Relaxed structures: LaAs

Biaxial strain was applied to LaAs in the (001) plane. Positive strain is tensile. The atoms and the rest of the lattice relaxed, so that the only stress is the imposed one.

LaAs (Fm-3m), +1.5% biaxial strain in the (001) plane, relaxed in PBE (GPAW):
{"group": "I4/mmm", "cell": {"a": 4.446, "c": 6.167}, "sites": [["As", "2b", 0, 0, 0.5], ["La", "2a", 0, 0, 0]]}

LaAs (Fm-3m), +3% biaxial strain in the (001) plane, relaxed in PBE (GPAW):
{"group": "I4/mmm", "cell": {"a": 4.512, "c": 6.14}, "sites": [["As", "2b", 0, 0, 0.5], ["La", "2a", 0, 0, 0]]}

LaAs (Fm-3m), +4.5% biaxial strain in the (001) plane, relaxed in PBE (GPAW):
{"group": "I4/mmm", "cell": {"a": 4.578, "c": 6.113}, "sites": [["As", "2b", 0, 0, 0.5], ["La", "2a", 0, 0, 0]]}

LaAs (Fm-3m), +4.5% biaxial strain in the (001) plane, other dimensions held, relaxed in PBE (GPAW):
{"group": "I4/mmm", "cell": {"a": 4.578, "c": 6.195}, "sites": [["As", "2b", 0, 0, 0.5], ["La", "2a", 0, 0, 0]]}
